Relaxed structures from a DFT study of N on O's site in ZrO2 (P42/nmc)

They can include metastable forms and reference structures, such as a clean host or a free molecule. Learned potentials proposed many of the starting structures, and made any amorphous part.

A periodic cell (NO39Zr20, charge -1), relaxed in r2SCAN:
60
Lattice="3.6008 7.2017 -5.2272 3.6008 7.2017 5.2272 7.2017 -3.6008 -5.2272" pbc="T T T"
O 9.913 2.7 -8.113
O 8.102 4.488 -7.551
Zr 6.296 4.488 -6.537
Zr 9.904 4.49 -6.536
O 6.301 2.702 -5.485
O 9.924 2.688 -5.5
O 6.373 6.27 -5.496
O 9.908 6.29 -5.503
O 13.423 9.894 -5.503
O 8.11 0.885 -4.962
O 4.488 4.518 -4.96
O 8.136 4.471 -4.937
O 8.136 8.085 -4.924
O 11.677 8.098 -4.943
Zr 8.096 -0.968 -3.961
Zr 4.506 6.369 -3.96
Zr 4.491 2.734 -3.896
Zr 8.111 2.668 -3.895
Zr 8.102 6.269 -3.91
Zr 11.695 6.296 -3.943
Zr 8.095 9.895 -3.923
Zr 11.709 9.91 -3.924
O 6.3 -0.904 -2.883
O 2.681 2.715 -2.887
O 6.301 2.698 -2.887
O 9.922 2.686 -2.887
O 6.302 6.303 -2.881
O 9.911 6.307 -2.877
O 6.291 9.9 -2.887
O 9.902 9.901 -2.878
O 4.501 8.102 -2.366
O 4.494 0.905 -2.327
O 8.092 0.947 -2.321
O 4.513 4.454 -2.32
O 8.111 4.495 -2.326
O 8.104 8.113 -2.325
O 11.705 8.116 -2.337
O 8.101 11.689 -2.335
Zr 2.629 0.887 -1.278
Zr 6.281 0.901 -1.302
Zr 2.716 4.495 -1.314
Zr 6.324 4.503 -1.3
Zr 9.978 4.516 -1.28
Zr 6.302 8.115 -1.31
Zr 9.909 8.12 -1.309
Zr 6.289 11.711 -1.312
O 2.779 2.71 -0.275
O 6.301 2.7 -0.269
O 6.296 6.315 -0.274
O 9.831 6.334 -0.271
O 6.279 9.915 -0.273
N 0.899 0.9 0.167
O 4.499 8.102 0.227
O 4.525 4.505 0.286
O 8.062 4.518 0.305
O 8.063 8.133 0.289
Zr 4.51 6.306 1.286
Zr 8.101 6.334 1.317
O 6.293 6.291 2.352
O 4.503 8.101 2.786

A periodic cell (NO39Zr20, charge +1), relaxed in r2SCAN:
60
Lattice="3.6008 7.2017 -5.2272 3.6008 7.2017 5.2272 7.2017 -3.6008 -5.2272" pbc="T T T"
O 9.865 2.717 -8.092
O 8.079 4.582 -7.612
Zr 6.303 4.488 -6.545
Zr 9.891 4.509 -6.544
O 6.302 2.701 -5.515
O 9.945 2.665 -5.508
O 6.401 6.235 -5.472
O 9.939 6.319 -5.519
O 13.433 9.881 -5.475
O 8.115 0.904 -5.013
O 4.487 4.496 -5.012
O 8.185 4.469 -5.005
O 8.128 8.077 -4.983
O 11.67 8.139 -5.026
Zr 11.679 6.384 -4.01
Zr 8.14 -0.88 -3.933
Zr 4.454 2.689 -3.922
Zr 8.148 2.712 -3.922
Zr 8.085 6.236 -3.916
Zr 4.46 6.279 -3.933
Zr 8.105 9.882 -3.943
Zr 11.698 9.922 -3.943
O 6.347 -0.876 -2.886
O 2.611 2.491 -2.875
O 6.301 2.699 -2.936
O 9.991 2.908 -2.874
O 9.957 6.095 -2.877
O 6.254 6.276 -2.884
O 6.338 9.887 -2.866
O 9.902 9.9 -2.896
O 4.619 0.901 -2.419
O 8.197 0.998 -2.405
O 4.407 4.403 -2.404
O 7.984 4.502 -2.418
O 8.125 8.021 -2.385
O 4.501 8.103 -2.352
O 11.679 8.068 -2.42
O 8.127 11.736 -2.42
Zr 6.412 0.918 -1.358
Zr 6.19 4.485 -1.357
Zr 2.633 4.481 -1.314
Zr 6.313 8.096 -1.318
Zr 9.901 8.118 -1.318
Zr 6.37 11.723 -1.315
Zr 2.961 0.878 -1.238
Zr 9.642 4.524 -1.238
O 6.303 2.701 -0.304
O 6.267 6.285 -0.29
O 6.261 9.938 -0.282
O 2.774 2.723 -0.249
O 9.805 6.368 -0.245
N 0.902 0.9 0.228
O 4.534 4.464 0.202
O 8.076 4.527 0.244
O 8.019 8.134 0.221
O 4.501 8.101 0.381
Zr 4.524 6.219 1.218
Zr 8.116 6.366 1.31
O 6.245 6.508 2.353
O 4.501 8.104 3.992

A periodic cell (NO39Zr20, charge +3), relaxed in r2SCAN:
60
Lattice="3.6008 7.2017 -5.2272 3.6008 7.2017 5.2272 7.2017 -3.6008 -5.2272" pbc="T T T"
O 9.665 2.691 -7.888
O 8.03 4.58 -7.642
Zr 6.259 4.308 -6.557
Zr 9.879 4.502 -6.524
O 6.227 6.315 -5.908
O 6.522 -1.064 -5.352
O 6.261 2.615 -5.435
O 9.914 2.728 -5.383
O 9.915 6.322 -5.394
O 13.585 10.022 -5.331
O 8.04 4.526 -5.056
O 8.103 8.111 -5.096
O 4.53 4.471 -4.971
O 8.087 0.978 -4.921
N 5.633 7.094 -4.911
O 11.799 8.134 -4.919
Zr 4.542 2.585 -3.988
Zr 8.313 6.326 -3.978
Zr 8.069 2.796 -3.919
Zr 11.778 6.32 -3.879
Zr 8.06 9.824 -3.926
Zr 11.6 9.951 -3.924
Zr 8.122 -0.718 -3.767
Zr 4.185 6.093 -3.702
O 6.236 6.691 -3.658
O 2.767 2.707 -2.841
O 6.316 2.748 -2.806
O 9.815 2.787 -2.778
O 9.941 6.262 -2.787
O 6.335 9.903 -2.775
O 9.851 9.877 -2.798
O 6.307 -0.882 -2.744
O 4.606 0.941 -2.47
O 7.967 4.696 -2.456
O 4.418 8.055 -2.508
O 8.107 8.001 -2.42
O 8.098 11.821 -2.359
O 8.139 0.856 -2.325
O 4.452 4.57 -2.324
O 11.673 7.981 -2.288
Zr 2.794 1.04 -1.468
Zr 9.758 4.503 -1.407
Zr 6.267 8.176 -1.354
Zr 6.305 0.877 -1.295
Zr 9.889 7.967 -1.272
Zr 6.237 4.369 -1.249
Zr 2.614 4.51 -1.184
Zr 6.37 11.757 -1.219
O 6.099 6.295 -0.715
O 6.309 2.636 -0.157
O 2.526 2.673 -0.155
O 6.353 9.903 -0.203
O 8.009 4.517 0.167
O 8.118 7.989 0.158
O 4.483 8.15 0.237
O 4.472 4.434 0.284
Zr 4.445 6.31 1.286
Zr 8.177 6.262 1.337
O 6.314 6.53 2.012
O 4.476 8.13 3.011

A periodic cell (NO39Zr20, atomic moments summing to 0.7 μB), relaxed in r2SCAN:
60
Lattice="3.6008 7.2017 -5.2272 3.6008 7.2017 5.2272 7.2017 -3.6008 -5.2272" pbc="T T T"
O 9.909 2.674 -8.092
O 8.109 4.487 -7.572
Zr 6.308 4.486 -6.54
Zr 9.912 4.49 -6.525
O 6.301 2.701 -5.481
O 9.919 2.685 -5.495
O 6.366 6.277 -5.497
O 9.934 6.305 -5.499
O 13.54 9.976 -5.482
O 8.105 0.897 -4.956
O 4.495 4.505 -4.955
O 8.14 4.485 -4.958
O 8.139 8.092 -4.956
O 11.737 8.135 -4.952
Zr 8.079 -0.878 -3.888
Zr 4.496 2.707 -3.905
Zr 8.107 2.693 -3.904
Zr 4.522 6.279 -3.886
Zr 8.106 6.292 -3.934
Zr 11.71 6.312 -3.947
Zr 8.093 9.877 -3.911
Zr 11.711 9.926 -3.911
O 6.285 -0.901 -2.877
O 2.695 2.711 -2.88
O 6.301 2.7 -2.876
O 9.908 2.69 -2.88
O 6.317 6.301 -2.876
O 9.906 6.3 -2.886
O 6.294 9.928 -2.865
O 9.902 9.902 -2.872
O 4.505 0.908 -2.353
O 8.098 4.494 -2.353
O 8.097 0.926 -2.325
O 4.507 4.476 -2.324
O 4.502 8.103 -2.349
O 8.096 8.117 -2.345
O 11.696 8.093 -2.334
O 8.109 11.712 -2.334
Zr 2.675 0.85 -1.358
Zr 9.929 4.553 -1.36
Zr 6.289 0.913 -1.295
Zr 2.696 4.473 -1.298
Zr 6.316 4.491 -1.293
Zr 6.294 8.114 -1.297
Zr 9.897 8.119 -1.313
Zr 6.305 11.733 -1.299
O 2.666 2.629 -0.254
O 6.302 2.701 -0.256
O 6.27 6.299 -0.27
O 9.839 6.326 -0.271
O 6.286 9.919 -0.268
N 0.9 0.899 0.203
O 4.5 8.102 0.24
O 4.466 4.468 0.276
O 8.062 4.51 0.273
O 8.062 8.117 0.269
Zr 4.493 6.291 1.28
Zr 8.097 6.31 1.294
O 6.297 6.302 2.342
O 4.502 8.103 2.79

A periodic cell (NO39Zr20, charge +2, atomic moments summing to 0.7 μB), relaxed in r2SCAN:
60
Lattice="3.6008 7.2017 -5.2272 3.6008 7.2017 5.2272 7.2017 -3.6008 -5.2272" pbc="T T T"
O 9.854 2.697 -8.07
O 8.082 4.587 -7.651
Zr 6.314 4.498 -6.554
Zr 9.903 4.516 -6.547
O 6.3 2.7 -5.524
O 9.934 2.665 -5.503
O 6.381 6.277 -5.478
O 9.961 6.335 -5.525
O 13.496 9.938 -5.445
O 8.106 0.916 -5.026
O 4.496 4.484 -5.026
O 8.166 4.491 -5.045
O 8.146 8.086 -5.041
O 11.715 8.164 -5.048
Zr 4.465 2.66 -3.951
Zr 11.688 6.393 -4.032
Zr 8.156 -0.8 -3.884
Zr 8.139 2.74 -3.949
Zr 4.448 6.199 -3.884
Zr 8.077 6.261 -3.941
Zr 8.11 9.867 -3.944
Zr 11.697 9.935 -3.945
O 6.353 -0.882 -2.892
O 2.616 2.464 -2.873
O 6.302 2.698 -2.939
O 9.987 2.932 -2.871
O 9.956 6.077 -2.895
O 6.249 6.282 -2.891
O 9.903 9.901 -2.891
O 6.35 9.903 -2.844
O 4.653 0.896 -2.475
O 7.952 4.506 -2.474
O 8.214 0.994 -2.422
O 4.391 4.405 -2.422
O 8.124 8.015 -2.424
O 11.673 8.042 -2.433
O 4.502 8.101 -2.352
O 8.135 11.761 -2.434
Zr 6.431 0.928 -1.363
Zr 6.174 4.473 -1.363
Zr 3.016 0.872 -1.317
Zr 2.615 4.468 -1.302
Zr 9.589 4.53 -1.316
Zr 6.303 8.088 -1.322
Zr 9.892 8.107 -1.327
Zr 6.391 11.736 -1.302
O 6.302 2.7 -0.3
O 6.241 6.268 -0.299
O 9.825 6.325 -0.251
O 6.273 9.937 -0.277
O 2.708 2.664 -0.218
N 0.901 0.899 0.249
O 4.489 4.437 0.18
O 8.057 4.517 0.186
O 8.036 8.109 0.181
O 4.501 8.101 0.367
Zr 4.517 6.207 1.195
Zr 8.128 6.34 1.286
O 6.249 6.524 2.333
O 4.502 8.102 4.104

A periodic cell (NO39Zr20, charge +5), relaxed in r2SCAN:
60
Lattice="3.6008 7.2017 -5.2272 3.6008 7.2017 5.2272 7.2017 -3.6008 -5.2272" pbc="T T T"
O 9.755 2.631 -7.876
O 8.093 4.556 -7.737
Zr 6.292 4.305 -6.684
Zr 9.858 4.566 -6.557
O 6.314 2.609 -5.492
O 9.868 2.773 -5.353
O 10.019 6.326 -5.407
O 13.634 10.011 -5.258
O 8.045 7.939 -5.169
O 4.717 4.61 -5.093
O 7.902 4.656 -5.128
O 5.603 7.157 -5.14
O 11.78 8.214 -5.1
O 8.109 0.911 -5.024
Zr 4.58 2.677 -4.074
Zr 11.771 6.426 -4.066
Zr 8.102 2.804 -3.96
Zr 8.037 9.804 -3.987
Zr 11.683 9.914 -3.894
Zr 8.134 -0.756 -3.794
Zr 8.225 6.277 -3.813
Zr 4.381 6.094 -3.574
O 2.708 2.481 -2.929
O 6.332 2.754 -2.89
O 6.364 -0.928 -2.775
O 9.991 6.072 -2.8
O 6.294 6.219 -2.795
O 6.302 9.718 -2.847
O 9.897 9.903 -2.84
O 10.01 2.894 -2.726
O 4.768 0.904 -2.647
O 8.242 0.94 -2.462
O 7.995 4.49 -2.506
O 8.175 8.007 -2.487
O 11.669 7.976 -2.451
O 8.086 11.667 -2.517
O 4.371 4.396 -2.431
O 4.442 7.97 -2.396
Zr 3.132 1.015 -1.574
Zr 6.458 0.892 -1.343
Zr 6.193 4.437 -1.319
Zr 9.56 4.484 -1.297
Zr 9.911 7.982 -1.311
Zr 6.312 8.08 -1.299
Zr 6.446 11.86 -1.258
Zr 2.571 4.541 -1.195
O 6.379 10.015 -0.284
O 2.673 2.635 -0.205
O 6.178 2.624 -0.244
O 6.274 6.22 -0.171
N 1.096 0.836 -0.111
O 9.871 6.234 -0.129
O 7.998 4.431 0.119
O 4.413 4.456 0.143
O 8.034 8.064 0.097
O 4.636 8.111 0.367
Zr 4.518 6.202 1.211
Zr 8.11 6.291 1.252
O 6.266 6.456 2.541
O 4.524 8.25 3.848

A periodic cell (NO39Zr20, charge +4, atomic moments summing to 0.8 μB), relaxed in r2SCAN:
60
Lattice="3.6008 7.2017 -5.2272 3.6008 7.2017 5.2272 7.2017 -3.6008 -5.2272" pbc="T T T"
O 9.766 2.653 -7.94
O 8.08 4.566 -7.717
Zr 6.281 4.293 -6.675
Zr 9.85 4.546 -6.576
O 6.338 2.593 -5.507
O 9.849 2.777 -5.385
O 10.014 6.283 -5.425
O 13.585 9.92 -5.321
O 8.088 7.94 -5.154
O 4.713 4.56 -5.085
O 7.875 4.655 -5.105
O 5.582 7.198 -5.089
O 11.727 8.171 -5.076
O 8.129 0.889 -5.019
Zr 4.568 2.672 -4.051
Zr 8.104 2.793 -3.953
Zr 11.756 6.402 -4.039
Zr 8.049 9.832 -4.009
Zr 11.679 9.902 -3.923
Zr 8.118 -0.779 -3.827
Zr 8.213 6.274 -3.812
Zr 4.394 6.109 -3.647
O 2.72 2.48 -2.944
O 6.317 2.752 -2.909
O 6.294 9.713 -2.892
O 9.901 9.908 -2.86
O 6.371 -0.939 -2.794
O 10.008 2.878 -2.77
O 9.985 6.088 -2.814
O 6.307 6.191 -2.808
O 4.732 0.876 -2.603
O 8.028 4.466 -2.48
O 8.167 8.011 -2.47
O 8.074 11.639 -2.508
O 8.218 0.949 -2.45
O 4.382 4.428 -2.431
O 4.458 7.948 -2.353
O 11.682 7.984 -2.433
Zr 3.079 1.021 -1.507
Zr 6.425 0.872 -1.325
Zr 9.617 4.45 -1.275
Zr 6.21 4.462 -1.332
Zr 9.913 7.978 -1.314
Zr 6.318 8.08 -1.306
Zr 6.404 11.811 -1.292
Zr 2.599 4.556 -1.219
O 6.199 2.639 -0.269
O 2.81 2.705 -0.259
O 6.348 9.993 -0.307
O 6.322 6.24 -0.183
O 9.835 6.257 -0.139
N 1.044 0.951 -0.015
O 8.034 4.433 0.145
O 8.038 8.085 0.12
O 4.475 4.504 0.153
O 4.644 8.095 0.405
Zr 4.535 6.215 1.242
Zr 8.103 6.305 1.26
O 6.235 6.447 2.551
O 4.508 8.364 3.874

A periodic cell (NO39Zr20, charge +5), relaxed in r2SCAN:
60
Lattice="3.6008 7.2017 -5.2272 3.6008 7.2017 5.2272 7.2017 -3.6008 -5.2272" pbc="T T T"
O 9.933 2.741 -7.973
O 10.034 5.99 -8.026
O 7.992 4.488 -7.656
Zr 6.179 4.547 -6.54
Zr 9.757 4.556 -6.386
O 9.825 2.694 -5.358
O 6.256 2.773 -5.408
O 10.142 6.411 -5.444
O 6.173 6.268 -5.287
O 8.018 1.05 -5.098
O 8.156 4.646 -5.063
O 7.994 8.125 -5.114
O 12.042 8.32 -5.069
O 4.331 4.399 -5.027
Zr 11.75 6.313 -3.957
O 4.603 8.028 -4.036
Zr 8.067 -0.594 -3.929
Zr 4.57 2.565 -3.908
Zr 8.056 2.825 -3.947
Zr 7.869 6.447 -3.875
Zr 8.015 9.864 -3.904
Zr 11.613 9.888 -3.778
Zr 4.486 5.864 -3.66
O 9.802 6.347 -2.917
O 2.792 2.609 -2.787
O 6.306 2.673 -2.756
O 9.799 2.818 -2.757
O 9.833 9.859 -2.764
O 6.18 9.808 -2.701
O 6.121 6.472 -2.617
O 4.632 0.743 -2.481
O 8.074 0.902 -2.474
O 7.876 4.644 -2.522
O 11.709 8.021 -2.466
O 8.073 8.101 -2.439
O 8.025 11.704 -2.424
O 4.504 4.369 -2.31
Zr 9.714 4.711 -1.665
Zr 2.787 0.924 -1.509
Zr 6.262 11.436 -1.356
Zr 6.327 0.939 -1.285
Zr 9.911 8.133 -1.33
Zr 2.64 4.486 -1.215
Zr 6.282 4.394 -1.148
Zr 6.473 7.963 -1.081
O 7.173 14.079 -0.269
O 2.505 2.679 -0.158
O 10.062 6.244 -0.246
N 0.896 0.556 -0.059
O 6.264 2.638 -0.081
O 4.505 7.957 -0.098
O 6.27 9.774 -0.114
O 6.434 6.142 -0.038
O 8.28 4.313 0.105
O 4.422 4.472 0.239
O 8.178 7.994 0.174
Zr 4.406 6.316 1.313
Zr 8.15 6.11 1.356
O 6.256 6.345 2.476
O 4.46 8.212 2.609

A periodic cell (NO39Zr20, charge +5), relaxed in r2SCAN:
60
Lattice="3.6008 7.2017 -5.2272 3.6008 7.2017 5.2272 7.2017 -3.6008 -5.2272" pbc="T T T"
O 9.758 2.623 -7.912
O 8.107 4.472 -7.813
Zr 6.403 4.426 -6.704
Zr 9.954 4.569 -6.535
N 5.163 7.105 -5.687
O 6.187 2.745 -5.489
O 10.036 6.409 -5.415
O 9.806 2.817 -5.337
O 3.966 7.211 -5.272
O 7.923 7.994 -5.274
O 7.975 4.679 -5.181
O 5.85 6.243 -5.071
O 11.973 8.285 -5.097
O 8.022 1.008 -5.02
O 4.089 4.533 -4.774
Zr 4.554 2.607 -4.119
Zr 11.785 6.342 -4.042
Zr 7.958 9.728 -4.044
Zr 8.122 2.825 -3.941
Zr 8.146 6.363 -3.92
Zr 8.063 -0.705 -3.822
Zr 11.549 9.854 -3.823
Zr 4.428 5.96 -3.346
O 2.785 2.847 -2.875
O 6.305 2.86 -2.865
O 9.871 6.357 -2.851
O 6.272 -0.934 -2.775
O 6.293 9.988 -2.77
O 9.769 9.973 -2.818
O 4.659 0.983 -2.679
O 6.366 6.228 -2.671
O 9.841 2.759 -2.637
O 8.123 4.578 -2.592
O 4.493 8.041 -2.554
O 8.054 8.11 -2.563
O 8.056 0.913 -2.474
O 11.596 8.078 -2.441
O 8.144 12.022 -2.136
O 4.486 4.555 -1.936
Zr 2.865 1.165 -1.733
Zr 9.864 4.698 -1.583
Zr 6.289 0.924 -1.384
Zr 6.32 11.552 -1.357
Zr 6.479 4.401 -1.31
Zr 6.256 7.94 -1.264
Zr 9.836 8.094 -1.337
Zr 2.531 4.545 -1.135
O 2.382 2.534 -0.187
O 6.181 2.645 -0.162
O 10.049 6.246 -0.192
O 6.289 9.775 -0.229
O 6.275 6.109 -0.074
O 8.296 4.296 0.02
O 8.089 7.967 0.036
O 4.507 8.052 0.093
O 4.062 4.437 0.556
Zr 8.141 6.186 1.234
Zr 4.465 6.26 1.387
O 6.407 6.408 2.497
O 4.519 8.27 2.648

A periodic cell (NO39Zr20, charge +4, atomic moments summing to 0.8 μB), relaxed in r2SCAN:
60
Lattice="3.6008 7.2017 -5.2272 3.6008 7.2017 5.2272 7.2017 -3.6008 -5.2272" pbc="T T T"
O 9.612 2.68 -7.848
O 8.012 4.58 -7.66
Zr 6.26 4.287 -6.568
Zr 9.869 4.508 -6.518
O 6.265 6.351 -5.875
O 6.272 2.611 -5.433
O 9.931 2.74 -5.368
O 9.948 6.337 -5.392
O 6.502 -1.05 -5.349
O 13.604 10.045 -5.309
O 8.06 4.528 -5.073
O 8.079 8.087 -5.126
O 4.557 4.511 -4.972
O 8.108 0.978 -4.921
O 11.806 8.168 -4.935
N 5.725 6.989 -4.849
Zr 4.568 2.618 -4.011
Zr 8.37 6.311 -3.977
Zr 8.082 2.8 -3.914
Zr 11.787 6.358 -3.903
Zr 8.028 9.798 -3.948
Zr 11.558 9.963 -3.917
Zr 8.115 -0.718 -3.764
Zr 4.097 6.104 -3.658
O 6.242 6.526 -3.677
O 2.782 2.738 -2.852
O 6.322 2.769 -2.799
O 9.82 2.783 -2.762
O 9.969 6.249 -2.782
O 6.328 9.893 -2.761
O 9.814 9.859 -2.784
O 6.304 -0.898 -2.738
O 4.624 0.96 -2.516
O 7.973 4.704 -2.458
O 8.07 7.947 -2.451
O 4.427 8.002 -2.532
O 8.114 11.85 -2.358
O 8.137 0.861 -2.333
O 4.438 4.603 -2.32
O 11.658 7.973 -2.295
Zr 2.809 1.082 -1.572
Zr 9.759 4.512 -1.408
Zr 6.309 0.892 -1.31
Zr 9.87 7.964 -1.291
Zr 6.266 8.19 -1.292
Zr 6.232 4.378 -1.24
Zr 2.591 4.509 -1.154
Zr 6.378 11.784 -1.235
O 6.088 6.291 -0.643
O 2.492 2.615 -0.161
O 6.363 9.939 -0.194
O 6.282 2.638 -0.149
O 8.096 8.009 0.133
O 8.002 4.511 0.158
O 4.508 8.17 0.227
O 4.429 4.414 0.286
Zr 4.462 6.314 1.279
Zr 8.176 6.266 1.319
O 6.329 6.559 2.052
O 4.486 8.115 3.005

A periodic cell (NO39Zr20, charge +4, atomic moments summing to 0.8 μB), relaxed in r2SCAN:
60
Lattice="3.6008 7.2017 -5.2272 3.6008 7.2017 5.2272 7.2017 -3.6008 -5.2272" pbc="T T T"
O 9.89 2.824 -8.142
O 8.004 4.503 -7.698
Zr 6.182 4.54 -6.621
Zr 9.707 4.514 -6.557
O 13.679 9.967 -5.57
O 6.307 2.711 -5.493
O 9.894 2.746 -5.535
O 5.95 6.363 -5.534
O 9.859 6.337 -5.449
O 8.114 1.028 -5.059
O 8.028 4.62 -5.129
O 8 8.134 -5.075
O 11.785 8.123 -5.041
Zr 4.298 5.953 -4.141
Zr 8.021 2.834 -4.045
Zr 8.225 6.403 -3.997
Zr 8.097 -0.63 -3.928
Zr 4.567 2.594 -3.91
Zr 11.783 6.308 -3.906
Zr 8.052 9.887 -3.919
Zr 11.639 9.882 -3.916
N 5.008 7.912 -3.34
O 6.004 7.014 -3.074
O 6.288 -0.967 -2.873
O 9.754 2.917 -2.947
O 9.925 6.31 -2.883
O 9.833 9.914 -2.857
O 2.776 2.724 -2.82
O 6.324 2.725 -2.82
O 6.326 9.979 -2.801
O 8.075 0.895 -2.458
O 4.547 4.598 -2.515
O 7.843 4.834 -2.514
O 4.557 0.89 -2.447
O 8.136 8.044 -2.39
O 11.72 8.143 -2.423
O 4.546 8.301 -2.142
Zr 9.716 4.556 -1.499
Zr 2.757 0.896 -1.429
Zr 6.309 0.882 -1.336
Zr 2.692 4.487 -1.314
Zr 9.958 8.084 -1.329
Zr 6.264 11.632 -1.348
Zr 6.23 4.385 -1.232
Zr 6.482 8.109 -1.112
O 6.268 6.248 -0.329
O 2.444 2.628 -0.228
O 6.283 2.638 -0.202
O 10.123 6.2 -0.245
O 6.286 9.878 -0.177
O 4.408 4.435 0.147
O 8.109 4.444 0.105
O 8.049 11.486 0.057
O 8.176 8.021 0.206
O 4.531 8.124 0.343
Zr 8.109 6.185 1.281
Zr 4.421 6.317 1.278
O 6.304 6.355 2.288
O 4.425 4.64 2.751
O 4.471 8.141 3.013

A periodic cell (NO39Zr20, charge +2, atomic moments summing to 0.7 μB), relaxed in r2SCAN:
60
Lattice="3.6008 7.2017 -5.2272 3.6008 7.2017 5.2272 7.2017 -3.6008 -5.2272" pbc="T T T"
O 9.877 2.618 -8.084
O 8.103 4.514 -7.638
Zr 6.26 4.535 -6.579
Zr 9.808 4.564 -6.471
O 6.297 2.707 -5.549
O 9.889 2.76 -5.504
O 6.091 6.372 -5.484
O 9.919 6.363 -5.464
O 13.715 9.97 -5.492
O 8.106 1.059 -5.093
O 4.486 4.348 -5.093
O 8.061 4.613 -5.055
O 8.047 8.136 -5.044
O 11.79 8.133 -5.028
Zr 4.519 2.579 -3.969
Zr 8.085 2.828 -3.973
Zr 8.122 -0.559 -3.897
Zr 4.48 5.973 -3.901
Zr 11.712 6.312 -3.932
Zr 8.063 6.394 -3.916
Zr 8.098 9.92 -3.93
Zr 11.716 9.895 -3.936
N 4.484 8.107 -3.729
O 2.725 2.662 -2.904
O 6.302 2.701 -2.922
O 9.875 2.767 -2.908
O 9.859 6.276 -2.888
O 9.906 9.919 -2.912
O 6.323 9.977 -2.853
O 6.314 -0.869 -2.839
O 6.285 6.299 -2.845
O 4.546 0.909 -2.432
O 8.117 0.974 -2.407
O 4.492 4.442 -2.41
O 8.045 4.505 -2.432
O 11.683 8.041 -2.428
O 8.11 8.111 -2.41
O 8.109 11.773 -2.43
O 4.493 8.108 -2.347
Zr 2.779 0.913 -1.407
Zr 9.815 4.493 -1.407
Zr 6.32 0.927 -1.335
Zr 2.657 4.522 -1.319
Zr 6.278 4.49 -1.324
Zr 6.396 8.053 -1.258
Zr 9.94 8.075 -1.339
Zr 6.343 11.696 -1.315
O 2.472 2.641 -0.269
O 6.294 2.707 -0.277
O 10.1 6.238 -0.251
O 6.299 9.856 -0.274
O 6.267 6.257 -0.245
O 4.396 4.475 0.199
O 8.143 4.482 0.182
O 8.128 8.004 0.17
O 4.49 8.109 0.255
Zr 8.14 6.227 1.314
Zr 4.487 6.295 1.286
O 6.335 6.33 2.33
O 4.497 8.111 2.987

A periodic cell (NO39Zr20, atomic moments summing to 0.7 μB), relaxed in r2SCAN:
60
Lattice="3.6008 7.2017 -5.2272 3.6008 7.2017 5.2272 7.2017 -3.6008 -5.2272" pbc="T T T"
O 9.882 2.682 -8.114
O 8.101 4.497 -7.589
Zr 6.3 4.494 -6.558
Zr 9.894 4.51 -6.536
O 6.313 2.707 -5.514
O 9.942 2.703 -5.512
O 6.375 6.259 -5.509
O 9.923 6.314 -5.512
O 13.512 9.914 -5.505
O 8.115 0.927 -4.99
O 4.492 4.48 -4.987
O 8.151 4.492 -4.972
O 8.104 8.105 -4.965
O 11.715 8.111 -4.964
Zr 8.073 -0.837 -3.928
Zr 4.476 2.691 -3.916
Zr 8.088 2.709 -3.926
Zr 4.463 6.249 -3.931
Zr 8.061 6.293 -3.937
Zr 11.676 6.329 -3.918
Zr 8.076 9.915 -3.939
Zr 11.689 9.917 -3.934
O 6.293 -0.888 -2.885
O 2.675 2.666 -2.894
O 6.288 2.709 -2.903
O 9.888 2.724 -2.897
O 6.276 6.281 -2.888
O 9.873 6.284 -2.896
O 6.292 9.942 -2.887
O 9.892 9.898 -2.897
O 4.517 0.907 -2.363
O 4.473 4.461 -2.352
O 8.058 4.503 -2.37
O 4.499 8.107 -2.353
O 8.079 8.109 -2.359
O 11.682 8.087 -2.364
O 8.101 11.725 -2.361
O 8.095 0.944 -2.348
Zr 2.718 0.907 -1.278
Zr 6.298 0.914 -1.319
Zr 2.674 4.521 -1.321
Zr 6.255 4.516 -1.314
Zr 9.808 4.513 -1.324
Zr 6.291 8.109 -1.314
Zr 9.879 8.117 -1.328
Zr 6.297 11.702 -1.321
O 2.784 2.746 -0.28
O 6.315 2.709 -0.281
O 6.316 6.319 -0.279
O 9.922 6.315 -0.279
O 6.294 9.906 -0.282
N 0.989 0.906 0.323
O 4.552 4.527 0.268
O 8.114 4.516 0.252
O 4.503 8.114 0.313
O 8.113 8.108 0.251
Zr 4.492 6.304 1.316
Zr 8.091 6.324 1.305
O 6.301 6.327 2.338
O 4.477 8.094 3.027

A periodic cell (NO39Zr20, charge +4, atomic moments summing to 0.8 μB), relaxed in r2SCAN:
60
Lattice="3.6008 7.2017 -5.2272 3.6008 7.2017 5.2272 7.2017 -3.6008 -5.2272" pbc="T T T"
N 11.206 4.702 -8.543
O 10.177 5.578 -8.324
O 9.863 2.673 -8.008
O 8.047 4.599 -7.617
Zr 6.23 4.54 -6.558
Zr 9.704 4.515 -6.326
O 9.902 6.39 -5.554
O 6.273 2.722 -5.489
O 6.064 6.42 -5.467
O 9.882 2.737 -5.392
O 13.726 10.003 -5.442
O 8.119 1.141 -5.169
O 4.446 4.389 -5.069
O 8.069 8.194 -5.121
O 11.775 8.189 -5.08
O 8.005 4.609 -5.016
Zr 8.28 -0.53 -4.132
Zr 4.563 2.588 -4.04
Zr 8.008 2.834 -3.907
Zr 4.476 6.051 -3.936
Zr 11.754 6.309 -3.941
Zr 8.073 6.444 -3.946
Zr 11.745 9.941 -3.921
Zr 8.156 9.956 -3.911
O 2.825 2.517 -2.938
O 9.876 6.287 -2.933
O 6.287 6.415 -2.872
O 6.309 9.851 -2.894
O 9.958 9.924 -2.852
O 6.254 2.711 -2.813
O 9.793 2.699 -2.807
O 4.738 0.6 -2.515
O 8.022 0.821 -2.512
O 4.507 4.538 -2.461
O 11.764 8.001 -2.481
O 8.185 8.139 -2.479
O 8.02 4.552 -2.449
O 8.069 11.709 -2.423
O 4.454 7.982 -2.093
Zr 2.866 0.874 -1.498
Zr 9.814 4.531 -1.422
Zr 10.007 8.087 -1.389
Zr 2.721 4.596 -1.344
Zr 6.27 4.553 -1.331
Zr 6.503 8.106 -1.331
Zr 6.283 11.716 -1.315
Zr 6.347 1.05 -1.226
O 2.505 2.668 -0.337
O 10.242 6.264 -0.314
O 6.272 9.861 -0.294
O 6.302 2.795 -0.194
O 6.32 6.305 -0.218
O 8.171 8.007 0.097
O 4.407 4.511 0.183
O 8.173 4.5 0.153
O 4.389 8.105 0.379
Zr 7.948 6.225 1.236
Zr 4.386 6.317 1.333
O 6.25 6.33 2.348
O 4.505 8.093 3.036
